Relaxed structures: Ga3AlN4

The Al and Ga atoms of Ga3AlN4 were arranged in different patterns on the sites that they share. All patterns used one cell of 16 atoms with 8 of these sites, and the atoms and the lattice relaxed.

Ga3AlN4 (Cm), Cm order with 33% unlike pairs, relaxed in PBE (VASP):
{"group": "Cm", "cell": {"a": 10.582, "b": 3.191, "c": 11.05, "beta": 100.06}, "sites": [["Al", "2a", 0.0017, 0, 0.5028], ["Al", "2a", 0.4994, 0, 0.7475], ["Ga", "2a", 0.0011, 0.5, 0.2527], ["Ga", "2a", 0.2475, 0, 0.8725], ["Ga", "2a", 0.2497, 0.5, 0.125], ["Ga", "2a", 0.2501, 0.5, 0.6249], ["Ga", "2a", 0.2522, 0, 0.3773], ["Ga", "2a", 0.4986, 0.5, 0.9972], ["N", "2a", 0.0578, 0, 0.8364], ["N", "2a", 0.0592, 0.5, 0.5933], ["N", "2a", 0.0613, 0.5, 0.0935], ["N", "2a", 0.063, 0, 0.3504], ["N", "2a", 0.3101, 0.5, 0.9674], ["N", "2a", 0.3126, 0, 0.2194], ["N", "2a", 0.3166, 0, 0.7188], ["N", "2a", 0.319, 0.5, 0.4707]]}

Ga3AlN4 (Cm), Cm order with 42% unlike pairs, relaxed in PBE (VASP):
{"group": "Cm", "cell": {"a": 10.582, "b": 3.191, "c": 11.047, "beta": 100.08}, "sites": [["Al", "2a", 0.2485, 0, 0.8744], ["Al", "2a", 0.4998, 0.5, 0.5007], ["Ga", "2a", 0.248, 0.5, 0.1226], ["Ga", "2a", 0.2485, 0.5, 0.6256], ["Ga", "2a", 0.2503, 0, 0.3766], ["Ga", "2a", 0.4968, 0.5, 0.9979], ["Ga", "2a", 0.4993, 0, 0.2519], ["Ga", "2a", 0.4994, 0, 0.7487], ["N", "2a", 0.0585, 0.5, 0.5884], ["N", "2a", 0.0595, 0.5, 0.0935], ["N", "2a", 0.0612, 0, 0.3488], ["N", "2a", 0.066, 0, 0.8433], ["N", "2a", 0.3072, 0.5, 0.9624], ["N", "2a", 0.31, 0, 0.7228], ["N", "2a", 0.3107, 0, 0.218], ["N", "2a", 0.3172, 0.5, 0.4709]]}

Ga3AlN4 (Cm), Cm order with 29% unlike pairs, relaxed in PBE (VASP):
{"group": "Cm", "cell": {"a": 10.582, "b": 3.192, "c": 11.046, "beta": 100.1}, "sites": [["Al", "2a", 0.0012, 0, 0.5016], ["Al", "2a", 0.2476, 0.5, 0.6232], ["Ga", "2a", 0.0007, 0.5, 0.253], ["Ga", "2a", 0.2467, 0, 0.8714], ["Ga", "2a", 0.2489, 0.5, 0.1255], ["Ga", "2a", 0.2521, 0, 0.3794], ["Ga", "2a", 0.4958, 0, 0.7449], ["Ga", "2a", 0.4976, 0.5, 0.9991], ["N", "2a", 0.0581, 0, 0.8408], ["N", "2a", 0.0607, 0.5, 0.0944], ["N", "2a", 0.0625, 0, 0.3497], ["N", "2a", 0.0638, 0.5, 0.5885], ["N", "2a", 0.3058, 0, 0.7114], ["N", "2a", 0.3094, 0.5, 0.967], ["N", "2a", 0.312, 0, 0.2207], ["N", "2a", 0.3179, 0.5, 0.4755]]}
